Computed properties of Co2AlGaGe2 (Pmc21)

Co2AlGaGe2 was modelled from CoGaGe (Pnma) by making a 1 + 1 superlattice of Ga and Al (010) planes (on the ordered crystal's own axes).

How was it computed?
VASP relaxed the cell in r2SCAN, with PBE PAW potentials (Al, Co, Ga_d, Ge_d), a 500 eV cutoff, Gaussian smearing of 0.1 eV. A copy was also relaxed with PBEsol (VASP) and the machine-learned potential PET-OMat-S.

Computing times, on virtual CPUs of a shared Intel Xeon server
Method | k-points | One run
r2SCAN (VASP) | 9×6×5 | not given
r2SCAN (GPAW) | 9×6×5 | 6 min on 8 CPUs
PBEsol (VASP) | 9×6×5 | not given
PET-OMat-S | n/a | under 1 s on 1 CPU
One run is the wall time to compute the 12-atom cell from scratch, at fixed geometry with those k-points, plus any analysis of its bands, orbitals and charges, which differs between methods.

The properties listed below are for a state with no moment on Co. The density of states is a broadened average over interpolated bands, and can be 20% or more from the value at the Fermi level itself.

Where are the atoms?
The crystal is orthorhombic (Pmc21). Its primitive cell in POSCAR format:
Co2AlGaGe2
1.0
0 0 -3.9476
0 -5.5895 0
-7.7496 0 0
Co Al Ga Ge
4 2 2 4
Direct
0.25 0.0078 0.1169
0.75 0.9931 0.8863
0.75 0.5069 0.3863
0.25 0.4922 0.6169
0.25 0.7684 0.3736
0.25 0.7316 0.8736
0.75 0.218 0.621
0.75 0.282 0.121
0.25 0.2529 0.3634
0.75 0.7439 0.6388
0.75 0.7561 0.1388
0.25 0.2471 0.8634

What is known of its stability?
At 0 K, PET-OMat-S finds no imaginary vibration in a supercell of 48 atoms.

What does the calculation predict?
Method | Formation energy (eV/atom) | Volume per atom (Å³) | Bulk modulus (GPa) | Density of states within 0.4 eV of E_F (states/eV per atom)
r2SCAN | −0.178 | 14.25 | n/a | 0.53
PBEsol | −0.305 | 14.18 | n/a | 0.56
PET-OMat-S | −0.257 | 14.77 | 113 | n/a

It has no band gap in r2SCAN, and the states at the Fermi level are mainly Co d.